Relaxed structures: BaAg2SiSe2Te2

In BaAg2SiSe2Te2, one Se atom in 8 was replaced by Cl, As or Bi. All runs used one cell of 32 atoms, in which the atoms and the lattice relaxed.

BaAg2SiSe2Te2 (C2), relaxed in r2SCAN:
{"group": "C2", "cell": {"a": 10.164, "b": 8.555, "c": 7.279, "beta": 131.9}, "sites": [["Ag", "2a", 0, 0.0053, 0], ["Ag", "2a", 0, 0.3584, 0], ["Ba", "2b", 0, 0.6682, 0.5], ["Se", "4c", 0.1774, 0.0029, 0.4817], ["Si", "2b", 0, 0.1502, 0.5], ["Te", "4c", 0.1977, 0.3202, 0.8812]]}

BaAg2SiSe2Te2 (C2), relaxed in PBEsol:
{"group": "C2", "cell": {"a": 9.942, "b": 8.391, "c": 7.201, "beta": 132.47}, "sites": [["Ag", "2a", 0, 0.0161, 0], ["Ag", "2a", 0, 0.3659, 0], ["Ba", "2b", 0, 0.6637, 0.5], ["Se", "4c", 0.1826, 0.9966, 0.4842], ["Si", "2b", 0, 0.1486, 0.5], ["Te", "4c", 0.2053, 0.3205, 0.8899]]}

Cl substituting for Se in BaAg2SiSe2Te2 (C2), 1 in 8, relaxed in r2SCAN:
32
Lattice="-10.1094 -0.1015 0.0682 -0.2934 0.0075 -10.9394 4.8224 -8.4468 -5.493" pbc="T T T"
Ba -2.904 -7.036 -13.66
Si 1.955 -7.162 -13.64
Se -4.784 -4.239 -13.539
Te 2.34 -5.728 -11.586
Te -2.812 -1.524 -11.508
Ag -5.498 -1.177 -11.058
Ag -0.366 -8.409 -10.938
Ag -5.298 -4.16 -10.903
Ag -0.186 -5.398 -10.69
Te -2.84 -5.775 -10.29
Te -8.076 -1.524 -10.219
Se -5.986 -4.306 -8.291
Se -4.689 -8.464 -8.23
Si -2.769 -7.234 -8.22
Ba 2.217 -7.047 -8.214
Si -7.874 -3.016 -8.151
Cl -1.093 -0.036 -8.174
Se 0.351 -4.2 -8.084
Ba -2.837 -2.9 -8.142
Se -4.681 -0.072 -8.096
Te -2.651 -5.832 -6.105
Te -7.699 -1.541 -6.098
Ag -5.308 -5.606 -5.716
Ag -0.2 -4.23 -5.423
Ag -0.07 -1.279 -5.159
Te 2.313 -5.782 -4.829
Te -2.725 -1.553 -4.779
Se -0.693 -4.243 -2.777
Se -5.726 -0.083 -2.793
Si -2.593 -2.987 -2.681
Ba -7.637 -2.893 -2.682
Ag -0.062 -0.055 -0.228

Cl substituting for Se in BaAg2SiSe2Te2 (C2), 1 in 8, relaxed in PBEsol:
32
Lattice="-9.8799 -0.1489 0.0538 -0.3014 0.0319 -10.7767 4.6642 -8.2447 -5.3846" pbc="T T T"
Se -0.952 -4.21 -13.471
Si 1.862 -7.027 -13.396
Ba -2.93 -6.948 -13.442
Te 2.273 -5.573 -11.349
Te -2.84 -1.509 -11.302
Ag -5.526 -1.124 -10.96
Ag -0.352 -8.158 -10.818
Ag -5.136 -4.012 -10.848
Ag -0.204 -5.257 -10.38
Te -2.846 -5.706 -10.155
Te -8.082 -1.487 -10.136
Se -5.866 -4.272 -8.296
Ba 2.101 -6.923 -8.092
Si -7.736 -2.94 -8.068
Se -4.629 -0.147 -8.054
Si -2.744 -7.11 -8.046
Ba -2.798 -2.897 -8.03
Cl -1.031 -0.125 -7.96
Se -4.655 -8.365 -7.905
Se 0.293 -4.124 -7.876
Te -2.543 -5.71 -5.951
Te -7.46 -1.553 -5.971
Ag -5.184 -5.228 -5.874
Ag 4.303 -7.902 -5.483
Ag -0.171 -4.09 -5.264
Ag 0.016 -1.174 -4.914
Te 2.347 -5.702 -4.786
Te -2.632 -1.542 -4.764
Se -5.565 -0.19 -2.822
Se -4.439 -4.231 -2.662
Si -2.544 -2.957 -2.658
Ba -7.472 -2.923 -2.633

As substituting for Se in BaAg2SiSe2Te2 (C2), 1 in 8, relaxed in r2SCAN:
32
Lattice="-10.2258 0.127 -0.1419 -0.5237 0.0398 -10.8216 4.9572 -8.5834 -5.3127" pbc="T T T"
As 3.979 -8.29 -13.733
Si 1.94 -7.195 -13.589
Ba -2.924 -7.009 -13.511
Se -5.014 -4.072 -13.427
Te 2.104 -5.779 -11.487
Te -3.034 -1.432 -11.508
Ag -5.619 -4.094 -10.873
Ag -0.521 -0.204 -10.897
Ag -5.537 -1.073 -10.594
Ag -0.386 -5.491 -10.515
Te -8.201 -1.379 -10.309
Te -3.057 -5.735 -10.181
Se -6.143 -4.058 -8.317
Se -0.958 -8.384 -8.157
Si -8.053 -2.824 -8.237
Ba -2.921 -2.75 -8.167
Si -2.892 -7.172 -8.102
Ba 2.307 -7.057 -8.086
Se -4.869 0.055 -8.053
Se 0.286 -4.235 -8.035
Te -8.004 -1.394 -6.159
Ag -0.442 -0.888 -6.156
Te -2.873 -5.645 -6.085
Ag -0.271 -4.637 -5.421
Ag -5.42 0.031 -5.432
Te 2.326 -5.731 -4.792
Te -2.794 -1.397 -4.841
Ag -5.114 -5.998 -4.529
Ba -7.74 -2.696 -2.852
Se -0.697 -4.133 -2.823
Si -2.574 -2.88 -2.809
Se -9.701 0.097 -2.777

As substituting for Se in BaAg2SiSe2Te2 (C2), 1 in 8, relaxed in PBEsol:
32
Lattice="-10.0721 0.1148 -0.1253 -0.5003 0.0277 -10.6748 4.8827 -8.3905 -5.2566" pbc="T T T"
As 3.966 -8.145 -13.592
Si 1.926 -7.045 -13.443
Ba -2.867 -6.877 -13.371
Se -4.942 -4.036 -13.222
Te 2.111 -5.651 -11.327
Te -2.981 -1.386 -11.337
Ag -0.489 -0.214 -10.797
Ag -5.509 -4.02 -10.697
Ag -0.339 -5.366 -10.317
Ag -5.413 -1.086 -10.303
Te -8.07 -1.36 -10.206
Te -2.998 -5.617 -10.102
Se -6.004 -4.014 -8.178
Si -7.912 -2.766 -8.116
Ba -2.853 -2.713 -8.099
Se -0.909 -8.225 -8.012
Si -2.854 -7.017 -8
Ba 2.278 -6.921 -8.008
Se 0.261 -4.163 -7.909
Se -4.808 0.009 -7.888
Ag -0.436 -0.973 -6.108
Te -2.859 -5.484 -5.993
Te -7.859 -1.346 -6.037
Ag -0.311 -4.356 -5.342
Ag -5.353 0.071 -5.307
Te 2.261 -5.577 -4.789
Te -2.778 -1.369 -4.828
Ag -5.081 -5.845 -4.467
Se -0.641 -4.064 -2.769
Si -2.531 -2.819 -2.782
Ba -7.586 -2.665 -2.812
Se -9.581 0.035 -2.773

Bi substituting for Se in BaAg2SiSe2Te2 (C2), 1 in 8, relaxed in r2SCAN:
32
Lattice="-10.3081 0.0938 -0.0715 -0.4514 0.0356 -10.8372 5.0072 -8.6012 -5.357" pbc="T T T"
Bi 4.226 -8.555 -13.616
Si 1.975 -7.208 -13.592
Ba -2.756 -6.943 -13.583
Se -4.96 -4.153 -13.423
Te 2.096 -5.744 -11.514
Te -2.967 -1.409 -11.486
Ag -5.665 -4.161 -10.886
Ag -0.397 -8.446 -10.763
Ag -0.395 -5.403 -10.567
Ag -5.479 -1.105 -10.567
Te -8.153 -1.424 -10.325
Te -3.049 -5.744 -10.219
Se -6.191 -4.133 -8.32
Se -0.937 -8.415 -8.194
Si -2.875 -7.205 -8.161
Si -8.085 -2.879 -8.242
Ba 2.333 -7.073 -8.117
Se 0.323 -4.233 -8.05
Ba -3.006 -2.844 -8.134
Se -4.893 0.058 -8.018
Te -7.941 -1.411 -6.192
Te -2.877 -5.736 -6.094
Ag -0.265 -1.269 -5.555
Ag -0.279 -4.365 -5.446
Te 2.315 -5.762 -4.808
Te -2.857 -1.429 -4.812
Ag -5.203 -6.078 -4.605
Ba -7.745 -2.726 -2.854
Se -9.732 0.072 -2.855
Se -0.697 -4.049 -2.847
Si -2.645 -2.877 -2.75
Ag 0.102 -0.28 -0.211

Bi substituting for Se in BaAg2SiSe2Te2 (C2), 1 in 8, relaxed in PBEsol:
32
Lattice="-10.1095 0.0937 -0.0012 -0.37 0.0434 -10.6534 4.9483 -8.4306 -5.2945" pbc="T T T"
Si 2.07 -7.076 -13.405
Ba -2.534 -6.803 -13.403
Se -4.785 -4.113 -13.122
Te 2.14 -5.608 -11.326
Te -2.819 -1.324 -11.249
Ag -5.53 -4.027 -10.627
Ag -0.344 -8.214 -10.533
Ag -0.338 -5.256 -10.406
Ag -5.278 -1.082 -10.256
Te -7.929 -1.403 -10.164
Te -2.97 -5.641 -10.104
Se -5.978 -4.062 -8.086
Si -7.88 -2.811 -8.054
Bi -0.624 0.012 -8.091
Se -0.825 -8.255 -7.989
Si -2.77 -7.052 -8.019
Ba 2.359 -6.948 -8.034
Ba -2.837 -2.806 -8.034
Se 0.334 -4.183 -7.92
Se -4.724 -0.007 -7.806
Te -2.849 -5.574 -5.964
Te -7.741 -1.312 -6.031
Ag -0.317 -4.261 -5.355
Ag -0.221 -1.256 -5.35
Te 2.248 -5.643 -4.801
Te -2.83 -1.415 -4.776
Ag -5.108 -5.934 -4.409
Se -0.604 -3.954 -2.773
Ba -7.533 -2.687 -2.795
Se -9.563 0.031 -2.78
Si -2.576 -2.806 -2.686
Ag 0.125 -0.229 -0.227
